Relaxed structures: Pd2AgSn

In Pd2AgSn, every Sn atom was replaced by Ge or Sb. Each began in the structure of Pd2AgSn, and the atoms and the lattice relaxed within its symmetry.

Pd2AgSn (P4/mmm), relaxed in PBEsol (our DFT code):
{"group": "P4/mmm", "cell": {"a": 4.163, "c": 3.773}, "sites": [["Ag", "1a", 0, 0, 0], ["Pd", "2e", 0, 0.5, 0.5], ["Sn", "1c", 0.5, 0.5, 0]]}

Pd2AgSn (P4/mmm), relaxed in optPBE-vdW (VASP) (doubtful: it relaxed to a cell whose proportions differ from the given one's by over 8%):
{"group": "P4/mmm", "cell": {"a": 4.466, "c": 3.526}, "sites": [["Ag", "1a", 0, 0, 0], ["Pd", "2e", 0, 0.5, 0.5], ["Sn", "1c", 0.5, 0.5, 0]]}

Pd2AgSb (P4/mmm), relaxed in optPBE-vdW (VASP):
{"group": "P4/mmm", "cell": {"a": 4.684, "c": 3.278}, "sites": [["Ag", "1a", 0, 0, 0], ["Pd", "2e", 0, 0.5, 0.5], ["Sb", "1c", 0.5, 0.5, 0]]}

Pd2AgGe (P4/mmm), held on the lattice of Pd2AgSn, relaxed in PBEsol (our DFT code):
{"group": "P4/mmm", "cell": {"a": 4.163, "c": 3.773}, "sites": [["Ag", "1a", 0, 0, 0], ["Ge", "1c", 0.5, 0.5, 0], ["Pd", "2e", 0, 0.5, 0.5]]}

Pd2AgGe (P4/mmm), held on the lattice of Pd2AgSn, relaxed in optPBE-vdW (VASP) (doubtful: it relaxed to a cell whose proportions differ from the given one's by over 8%):
{"group": "P4/mmm", "cell": {"a": 4.46, "c": 3.531}, "sites": [["Ag", "1a", 0, 0, 0], ["Ge", "1c", 0.5, 0.5, 0], ["Pd", "2e", 0, 0.5, 0.5]]}

Pd2AgGe (P4/mmm), held on the lattice of Pd2AgSn, relaxed in r2SCAN (VASP) (doubtful: it relaxed to a cell whose proportions differ from the given one's by over 8%):
{"group": "P4/mmm", "cell": {"a": 4.365, "c": 3.547}, "sites": [["Ag", "1a", 0, 0, 0], ["Ge", "1c", 0.5, 0.5, 0], ["Pd", "2e", 0, 0.5, 0.5]]}
